Relaxed structures: YNi5

In YNi5, a fraction x of the Ni atoms was replaced by Co. Every composition used one cell of 6 atoms with 5 of these sites, and the atoms and the lattice relaxed.

YNi5 (P6/mmm), spin-polarized, relaxed in LDA (CP2K):
{"group": "P6/mmm", "cell": {"a": 4.757, "c": 3.855}, "sites": [["Ni", "2c", "1/3", "2/3", 0], ["Ni", "3g", 0, 0.5, 0.5], ["Y", "1a", 0, 0, 0]]}

YCo5 (P6/mmm), spin-polarized, relaxed in LDA (CP2K):
{"group": "P6/mmm", "cell": {"a": 4.787, "c": 3.867}, "sites": [["Co", "2c", "1/3", "2/3", 0], ["Co", "3g", 0, 0.5, 0.5], ["Y", "1a", 0, 0, 0]]}
